Crystal record: CsKAc2Cl8 (Imma)

CsKAc2Cl8 was derived from KAcCl4 (P4/mmm) by rearranging the K and Ac atoms into a pattern of space group Fd-3m, then replacing 50% of the K by Cs in an ordered pattern.

Method
HSE06: hybrid DFT (VASP), gave the structure
r2SCAN: meta-GGA DFT (VASP), relaxed for itself
PET-MAD-S 1.6: machine-learned potential, relaxed for itself

Computing times, on virtual CPUs of a shared Intel Xeon server
Method | k-points | One run
HSE06 (VASP) | 2×2×2 | 22 min on 16 CPUs
r2SCAN (VASP) | 3×3×3 | 4.3 min on 12 CPUs
PET-MAD-S 1.6 | n/a | under 1 s on 1 CPU
One run is the wall time to compute the 24-atom cell from scratch, at fixed geometry with those k-points, plus any analysis of its bands, orbitals and charges, which differs between methods. Semilocal runs correct the energies, forces and stresses of HSE06 (VASP) for a coarse k-mesh, and a single run's time leaves them out.

Spin-orbit coupling is left out of the properties listed below, though the crystal holds Ac. The HSE06 k-mesh is coarse, which can put its gap about 0.05 eV off.

Structure
data_CsKAc2Cl8
_symmetry_space_group_name_H-M 'Imma'
_symmetry_Int_Tables_number 74
_cell_length_a 10.331
_cell_length_b 10.464
_cell_length_c 14.774
_cell_angle_alpha 90
_cell_angle_beta 90
_cell_angle_gamma 90
loop_
_atom_site_label
_atom_site_fract_x
_atom_site_fract_y
_atom_site_fract_z
Cl1 0.2271 0.5292 0.1225
Cl2 0 0.25 0.3936
Cl3 0 0.25 0.6506
Cl4 0 0.25 0.0962
Cl5 0 0.75 0.1261
K1 0 0 0.5
Ac1 0 0 0
Cs1 0.25 0.25 0.25
Ac2 0.25 0.25 0.75

Cs has 8 Cl at 3.34 to 3.48 Å; K has 8 Cl at 3.05 to 3.43 Å; Ac has 8 Cl at 2.97 to 3.21 Å.

Stability
At 0 K, PET-MAD-S 1.6 finds no imaginary vibration at the zone centre.

Properties
Property | Method and value
Band gap (eV) | HSE06 gives 5.10, r2SCAN gives 4.29
Formation energy (eV/atom) | HSE06 gives −2.449, r2SCAN gives −2.612, PET-MAD-S 1.6 gives −2.573
Volume per atom (Å³) | HSE06 gives 33.27, r2SCAN gives 33.00, PET-MAD-S 1.6 gives 32.75
Bulk modulus (GPa) | PET-MAD-S 1.6 gives 26
Harmonic-mean electron mass (m_e) | r2SCAN gives 1.064

In HSE06 the gap is direct in this ordered cell; the valence edge is mainly Cl p; the conduction edge is mainly Ac d.